Relaxed structures: In3Al3PAs5

In In3Al3PAs5, one As atom in 10 (site 3 of 5) was replaced by Si, S or Te. All runs used one cell of 24 atoms, in which the atoms and the lattice relaxed.

In3Al3PAs5 (Pm), relaxed in r2SCAN+rVV10:
{"group": "Pm", "cell": {"a": 7.14, "b": 4.123, "c": 10.131, "beta": 90.03}, "sites": [["Al", "1a", 0.5042, 0, 0.2474], ["Al", "1b", 0.3342, 0.5, 0.9254], ["Al", "1b", 0.9963, 0.5, 0.2521], ["As", "1a", 0.1689, 0, 0.3242], ["As", "1a", 0.486, 0, 0.006], ["As", "1a", 0.8305, 0, 0.6636], ["As", "1b", 0.0135, 0.5, 0.0105], ["As", "1b", 0.3366, 0.5, 0.6836], ["In", "1a", 0.1712, 0, 0.5831], ["In", "1a", 0.8313, 0, 0.9203], ["In", "1b", 0.6621, 0.5, 0.5688], ["P", "1b", 0.6653, 0.5, 0.315]]}

In3Al3PAs5 (Pm), relaxed in r2SCANh:
{"group": "Pm", "cell": {"a": 7.147, "b": 4.126, "c": 10.145, "beta": 90.01}, "sites": [["Al", "1a", 0.3341, 0, 0.9251], ["Al", "1a", 0.9963, 0, 0.2518], ["Al", "1b", 0.5041, 0.5, 0.2474], ["As", "1a", 0.0133, 0, 0.0103], ["As", "1a", 0.3364, 0, 0.683], ["As", "1b", 0.1688, 0.5, 0.3243], ["As", "1b", 0.4862, 0.5, 0.006], ["As", "1b", 0.8306, 0.5, 0.6638], ["In", "1a", 0.6624, 0, 0.5692], ["In", "1b", 0.1709, 0.5, 0.5831], ["In", "1b", 0.8314, 0.5, 0.9204], ["P", "1a", 0.6653, 0, 0.3155]]}

Si substituting for As (site 3 of 5) in In3Al3PAs5 (Pm), 1 in 10, spin-polarized, relaxed in r2SCAN:
24
Lattice="7.1117 -4.1206 -0.0024 -7.1117 -4.1206 0.0024 0.0036 4.1206 -10.2475" pbc="T T T"
As 3.465 -2.065 -10.165
As 3.465 2.065 -10.165
As -7.015 0 -10.134
As 0.094 0 -10.125
Al -0.026 -4.121 -7.676
Al -3.521 -2.057 -7.712
Al 3.59 -2.063 -7.715
Al -0.031 0 -7.677
P -2.376 0 -7.014
P 4.732 0 -7.003
As 1.197 -2.054 -6.936
As 1.197 2.054 -6.936
In -2.476 0 -4.451
In -2.397 -4.121 -4.409
In 1.261 -2.112 -4.308
In -5.851 -2.008 -4.305
As 5.918 -2.082 -3.446
As -1.194 -2.039 -3.443
As -4.738 -4.121 -3.242
Si 2.387 -4.121 -3.192
In -1.198 -6.178 -0.823
Al -4.73 -4.121 -0.762
Al 2.381 -4.121 -0.754
In -1.198 -2.064 -0.823

Si substituting for As (site 3 of 5) in In3Al3PAs5 (Pm), 1 in 10, spin-polarized, relaxed in PBEsol:
24
Lattice="7.0985 -4.107 -0.0005 -7.0985 -4.107 0.0005 0.0007 4.107 -10.2161" pbc="T T T"
As 3.459 -2.058 -10.131
As -7.008 0 -10.107
As 0.089 0 -10.094
As 3.459 2.058 -10.131
Al -3.513 -2.051 -7.682
Al 3.585 -2.056 -7.682
Al -0.033 -4.107 -7.649
Al -0.038 0 -7.647
P -2.374 0 -6.988
P 4.721 0 -6.973
As 1.193 -2.048 -6.914
As 1.193 2.048 -6.914
In -2.391 -4.107 -4.394
In -2.481 0 -4.438
In 1.257 -2.114 -4.297
In -5.842 -1.993 -4.296
As 5.908 -2.081 -3.436
As -1.19 -2.026 -3.436
As -4.733 -4.107 -3.243
Si 2.386 -4.107 -3.184
In -1.197 -6.157 -0.827
Al -4.72 -4.107 -0.766
Al 2.379 -4.107 -0.754
In -1.197 -2.057 -0.827

Si substituting for As (site 3 of 5) in In3Al3PAs5 (Pm), 1 in 10, spin-polarized, relaxed in r2SCAN+rVV10:
24
Lattice="7.0872 -4.1066 -0.0027 -7.0872 -4.1066 0.0027 0.0039 4.1066 -10.2184" pbc="T T T"
As 3.454 -2.059 -10.135
As -6.991 0 -10.105
As 0.093 0 -10.096
As 3.454 2.059 -10.135
Al -0.026 -4.107 -7.653
Al -3.508 -2.05 -7.689
Al 3.579 -2.056 -7.691
Al -0.032 0 -7.654
P -2.368 0 -6.994
P 4.715 0 -6.982
As 1.193 -2.047 -6.916
As 1.193 2.047 -6.916
In -2.388 -4.107 -4.396
In -2.471 0 -4.44
In 1.258 -2.105 -4.298
In -5.829 -2.001 -4.295
As 5.898 -2.077 -3.437
As -1.189 -2.03 -3.435
As -4.721 -4.107 -3.232
Si 2.379 -4.107 -3.18
In -1.194 -6.157 -0.824
Al -4.714 -4.107 -0.76
In -1.194 -2.056 -0.824
Al 2.373 -4.107 -0.75

S substituting for As (site 3 of 5) in In3Al3PAs5 (Pm), 1 in 10, relaxed in r2SCAN:
24
Lattice="7.161 -4.1166 -0.0529 -7.161 -4.1166 0.0529 0.0751 4.1166 -10.1925" pbc="T T T"
As 3.538 -2.04 -10.171
As 3.538 2.04 -10.171
As 0.175 0 -10.078
As -6.983 0 -10.025
Al -3.471 -2.065 -7.66
Al 3.69 -2.052 -7.713
Al 0.038 -4.117 -7.631
Al 0.052 0 -7.619
P -2.313 0 -7.025
P 4.843 0 -7.037
As 1.296 -2.073 -6.884
As -5.865 -2.044 -6.831
In -2.376 -4.117 -4.419
In -2.411 0 -4.439
In 1.226 -2.016 -4.252
In -5.935 -2.1 -4.199
As -1.204 -2.054 -3.397
As 5.957 -2.062 -3.45
As -4.677 -4.117 -3.165
S 2.391 -4.117 -3.166
In -1.218 -6.177 -0.777
Al 2.353 -4.117 -0.81
In -1.218 -2.056 -0.777
Al -4.773 -4.117 -0.704

S substituting for As (site 3 of 5) in In3Al3PAs5 (Pm), 1 in 10, relaxed in PBEsol:
24
Lattice="7.1511 -4.111 -0.0353 -7.1511 -4.111 0.0353 0.0503 4.111 -10.1385" pbc="T T T"
As 3.51 -2.037 -10.108
As 3.51 2.037 -10.108
As -7.004 0 -9.991
As 0.153 0 -10.026
Al 3.657 -2.047 -7.651
Al 0.007 -4.111 -7.58
Al -3.494 -2.064 -7.616
Al 0.023 0 -7.565
P -2.346 0 -6.981
P 4.806 0 -6.992
As 1.267 -2.07 -6.85
As -5.884 -2.041 -6.815
In -2.384 -4.111 -4.41
In -2.383 0 -4.412
In -5.931 -2.095 -4.195
In 1.22 -2.016 -4.23
As -1.208 -2.063 -3.377
As 5.943 -2.048 -3.412
As -4.677 -4.111 -3.166
S 2.407 -4.111 -3.188
In -1.218 -6.166 -0.766
Al 2.36 -4.111 -0.817
In -1.218 -2.056 -0.766
Al -4.765 -4.111 -0.708

S substituting for As (site 3 of 5) in In3Al3PAs5 (Pm), 1 in 10, relaxed in r2SCAN+rVV10:
24
Lattice="7.1341 -4.102 -0.0581 -7.1341 -4.102 0.0581 0.0823 4.102 -10.1597" pbc="T T T"
As 3.53 -2.031 -10.141
As 3.53 2.031 -10.141
As -6.952 0 -9.988
As 0.179 0 -10.044
Al 3.683 -2.044 -7.689
Al 0.046 -4.102 -7.605
Al -3.451 -2.058 -7.631
Al 0.06 0 -7.589
P -2.297 0 -7.001
P 4.832 0 -7.019
As 1.3 -2.066 -6.86
As -5.834 -2.036 -6.802
In -2.36 -4.102 -4.406
In -2.406 0 -4.427
In -5.908 -2.096 -4.18
In 1.226 -2.006 -4.238
As 5.937 -2.058 -3.443
As -1.197 -2.044 -3.385
S 2.386 -4.102 -3.164
As -4.65 -4.102 -3.149
In -1.218 -6.155 -0.774
Al 2.341 -4.102 -0.813
In -1.218 -2.049 -0.774
Al -4.756 -4.102 -0.698

Te substituting for As (site 3 of 5) in In3Al3PAs5 (Pm), 1 in 10, relaxed in r2SCAN:
24
Lattice="7.2317 -4.1562 -0.0233 -7.2317 -4.1562 0.0233 0.0333 4.1562 -10.3056" pbc="T T T"
As -3.675 -2.058 -10.188
As 3.557 -2.098 -10.211
As -7.1 0 -10.16
As 0.089 0 -10.19
Al -0.016 -4.156 -7.718
Al -3.543 -2.08 -7.725
Al 3.689 -2.076 -7.749
Al -0.011 0 -7.74
P -2.381 0 -7.091
P 4.845 0 -7.099
As 1.25 -2.076 -7.02
As 1.25 2.076 -7.02
In -2.437 -4.156 -4.496
In -2.24 0 -4.539
In -6.071 -2.247 -4.376
In 1.161 -1.909 -4.4
As -1.225 -6.204 -3.439
As -1.225 -2.108 -3.439
As -4.743 -4.156 -3.216
Te 2.451 -4.156 -3.238
In -1.228 -6.255 -0.799
In -1.228 -2.058 -0.799
Al -4.834 -4.156 -0.72
Al 2.401 -4.156 -0.53

Te substituting for As (site 3 of 5) in In3Al3PAs5 (Pm), 1 in 10, relaxed in PBEsol:
24
Lattice="7.2009 -4.1541 -0.0265 -7.2009 -4.1541 0.0265 0.0379 4.1541 -10.2752" pbc="T T T"
As -3.654 -2.054 -10.16
As 3.546 -2.1 -10.187
As 0.08 0 -10.159
As -7.071 0 -10.121
Al -0.009 -4.154 -7.681
Al -3.523 -2.079 -7.702
Al 3.678 -2.075 -7.728
Al -0.003 0 -7.707
P -2.371 0 -7.069
P 4.823 0 -7.085
As 1.251 -2.074 -6.999
As 1.251 2.074 -6.999
In -2.419 -4.154 -4.492
In -2.225 0 -4.525
In -6.04 -2.243 -4.358
In 1.161 -1.911 -4.385
As -1.221 -6.198 -3.428
As -1.221 -2.11 -3.428
As -4.714 -4.154 -3.211
Te 2.445 -4.154 -3.23
In -1.224 -6.254 -0.799
In -1.224 -2.054 -0.799
Al -4.815 -4.154 -0.72
Al 2.39 -4.154 -0.526

Te substituting for As (site 3 of 5) in In3Al3PAs5 (Pm), 1 in 10, relaxed in r2SCAN+rVV10:
24
Lattice="7.2031 -4.1399 -0.0219 -7.2031 -4.1399 0.0219 0.0313 4.1399 -10.2622" pbc="T T T"
As 3.543 -2.092 -10.167
As 0.084 0 -10.151
As -3.66 -2.048 -10.145
As -7.073 0 -10.12
Al -0.018 -4.14 -7.684
Al -3.528 -2.07 -7.688
Al 3.675 -2.07 -7.71
Al -0.015 0 -7.707
P -2.373 0 -7.06
P 4.824 0 -7.07
As 1.245 -2.068 -6.992
As 1.245 2.068 -6.992
In -2.431 -4.14 -4.483
In -2.234 0 -4.518
In -6.047 -2.238 -4.361
In 1.156 -1.901 -4.383
As -1.222 -6.177 -3.424
As -1.222 -2.103 -3.424
As -4.723 -4.14 -3.202
Te 2.44 -4.14 -3.224
In -1.224 -6.231 -0.797
In -1.224 -2.048 -0.797
Al -4.813 -4.14 -0.717
Al 2.393 -4.14 -0.527
